Tetragonal Zn2LaSi2 from first principles

Zn2LaSi2 was derived from Mg2LaSi2 (P4/mmm) by replacing Mg by Zn.

How was it computed?
Our DFT code relaxed the cell in r2SCAN, with our DFT code's soft PAW datasets, plane waves to 500 eV, Gaussian smearing of 0.1 eV. A copy was also relaxed with the hybrid HSE06 (our DFT code).

Computing times, on virtual CPUs of a shared Intel Xeon server
Method | k-points | One run
r2SCAN (our DFT code) | 9×9×7 | 37 s on 1 CPU
SCAN+rVV10 (VASP) | 9×9×7 | not given
LAK (VASP) | 9×9×7 | not given
HSE06 (our DFT code) | 7×7×6 | 70 s on 2 CPUs
One run is the wall time to compute the 5-atom cell from scratch, at fixed geometry with those k-points, plus any analysis of its bands, orbitals and charges, which differs between methods.

The plasma energy is the unscreened one, from the bands' slopes on the Fermi surface, which was sampled on a fine grid of its own, and not on the k-mesh. It is not the plasmon's energy, which is shifted by transitions between bands. Among metals that have been measured, Drude fits to optical data mostly come within 10% of such values for simple and noble metals. They are up to about 40% lower for transition metals and their compounds, and lower still for strongly correlated ones. The mean over directions is a root mean square. The resistivity is only the part that phonons cause in a perfect, ordered crystal, by the Boltzmann equation with harmonic phonons and no thermal expansion. In tests, half of 74 compounds measured 1.1 to 2 times r2SCAN's value, or 1.2 to 2.1 times PBEsol's, in part from their defects. A quarter measured more, carbides often several times as much, and a few about a third less than was computed. The mean over directions is the inverse of the mean conductivity, and is near a polycrystal's value. HSE06 tends to make a metal's bands too wide and its moments too large, so a GGA is often nearer to measurement.

Where are the atoms?
The crystal is tetragonal, P4/mmm (No. 123), with a = 4.141 Å, c = 5.465 Å. Its sites are Zn 2e (0, 1/2, 1/2); Si 2h (1/2, 1/2, 0.214); La 1a (0, 0, 0).

What does the calculation predict?
Method | Formation energy (eV/atom) | Volume per atom (Å³) | Resistivity from phonons at 300 K (mean over directions), in μΩ cm | Drude plasma energy (mean over directions), in eV
r2SCAN | −0.415 | 18.75 | 16.9 | 5.14
HSE06 | −0.432 | 18.91 | n/a | n/a

It has no band gap in r2SCAN. It has none in HSE06 either.

What is known of its stability?
At 0 K, r2SCAN finds no imaginary vibration in a supercell of 90 atoms.